Relaxed structures: K2PtS2

In K2PtS2, every S atom was replaced by Se or Te. Each began in the structure of K2PtS2, and the atoms and the lattice relaxed within its symmetry.

K2PtS2 (Immm), relaxed in r2SCAN (VASP):
{"group": "Immm", "cell": {"a": 3.618, "b": 7.104, "c": 9.41}, "sites": [["K", "4i", 0, 0, 0.3068], ["Pt", "2b", 0, 0.5, 0.5], ["S", "4g", 0, 0.2163, 0]]}

K2PtS2 (Immm), relaxed in PBEsol (Quantum ESPRESSO):
{"group": "Immm", "cell": {"a": 3.604, "b": 6.963, "c": 9.338}, "sites": [["K", "4i", 0, 0, 0.3066], ["Pt", "2b", 0, 0.5, 0.5], ["S", "4g", 0, 0.2174, 0]]}

K2PtS2 (Immm), relaxed in AM05 (VASP):
{"group": "Immm", "cell": {"a": 3.612, "b": 7.063, "c": 9.476}, "sites": [["K", "4i", 0, 0, 0.3059], ["Pt", "2b", 0, 0.5, 0.5], ["S", "4g", 0, 0.2136, 0]]}

K2PtS2 (Immm), relaxed in LAK (VASP):
{"group": "Immm", "cell": {"a": 3.645, "b": 7.145, "c": 9.406}, "sites": [["K", "4i", 0, 0, 0.3082], ["Pt", "2b", 0, 0.5, 0.5], ["S", "4g", 0, 0.2175, 0]]}

K2PtSe2 (Immm), relaxed in r2SCAN (VASP):
{"group": "Immm", "cell": {"a": 3.765, "b": 7.404, "c": 9.723}, "sites": [["K", "4i", 0, 0, 0.3005], ["Pt", "2b", 0, 0.5, 0.5], ["Se", "4g", 0, 0.2207, 0]]}

K2PtSe2 (Immm), relaxed in PBEsol (Quantum ESPRESSO):
{"group": "Immm", "cell": {"a": 3.75, "b": 7.243, "c": 9.66}, "sites": [["K", "4i", 0, 0, 0.2997], ["Pt", "2b", 0, 0.5, 0.5], ["Se", "4g", 0, 0.2225, 0]]}

K2PtSe2 (Immm), relaxed in AM05 (VASP):
{"group": "Immm", "cell": {"a": 3.763, "b": 7.362, "c": 9.805}, "sites": [["K", "4i", 0, 0, 0.299], ["Pt", "2b", 0, 0.5, 0.5], ["Se", "4g", 0, 0.2182, 0]]}

K2PtSe2 (Immm), relaxed in LAK (VASP):
{"group": "Immm", "cell": {"a": 3.803, "b": 7.462, "c": 9.729}, "sites": [["K", "4i", 0, 0, 0.3015], ["Pt", "2b", 0, 0.5, 0.5], ["Se", "4g", 0, 0.2213, 0]]}

K2PtTe2 (Immm), relaxed in r2SCAN (VASP):
{"group": "Immm", "cell": {"a": 3.986, "b": 7.949, "c": 10.322}, "sites": [["K", "4i", 0, 0, 0.2943], ["Pt", "2b", 0, 0.5, 0.5], ["Te", "4g", 0, 0.2208, 0]]}

K2PtTe2 (Immm), relaxed in PBEsol (Quantum ESPRESSO):
{"group": "Immm", "cell": {"a": 3.982, "b": 7.755, "c": 10.243}, "sites": [["K", "4i", 0, 0, 0.2925], ["Pt", "2b", 0, 0.5, 0.5], ["Te", "4g", 0, 0.2253, 0]]}

K2PtTe2 (Immm), relaxed in AM05 (VASP):
{"group": "Immm", "cell": {"a": 3.981, "b": 7.889, "c": 10.4}, "sites": [["K", "4i", 0, 0, 0.2929], ["Pt", "2b", 0, 0.5, 0.5], ["Te", "4g", 0, 0.219, 0]]}

K2PtTe2 (Immm), relaxed in LAK (VASP):
{"group": "Immm", "cell": {"a": 4.038, "b": 8.015, "c": 10.375}, "sites": [["K", "4i", 0, 0, 0.2946], ["Pt", "2b", 0, 0.5, 0.5], ["Te", "4g", 0, 0.2211, 0]]}

K2PtSe2 (Immm), held on the lattice of K2PtS2, relaxed in r2SCAN (VASP):
{"group": "Immm", "cell": {"a": 3.618, "b": 7.104, "c": 9.41}, "sites": [["K", "4i", 0, 0, 0.2978], ["Pt", "2b", 0, 0.5, 0.5], ["Se", "4g", 0, 0.2333, 0]]}

K2PtSe2 (Immm), held on the lattice of K2PtS2, relaxed in PBEsol (Quantum ESPRESSO):
{"group": "Immm", "cell": {"a": 3.604, "b": 6.963, "c": 9.337}, "sites": [["K", "4i", 0, 0, 0.2966], ["Pt", "2b", 0, 0.5, 0.5], ["Se", "4g", 0, 0.2359, 0]]}

K2PtSe2 (Immm), held on the lattice of K2PtS2, relaxed in AM05 (VASP):
{"group": "Immm", "cell": {"a": 3.612, "b": 7.063, "c": 9.475}, "sites": [["K", "4i", 0, 0, 0.2967], ["Pt", "2b", 0, 0.5, 0.5], ["Se", "4g", 0, 0.2321, 0]]}

K2PtSe2 (Immm), held on the lattice of K2PtS2, relaxed in LAK (VASP):
{"group": "Immm", "cell": {"a": 3.645, "b": 7.146, "c": 9.405}, "sites": [["K", "4i", 0, 0, 0.2984], ["Pt", "2b", 0, 0.5, 0.5], ["Se", "4g", 0, 0.2336, 0]]}
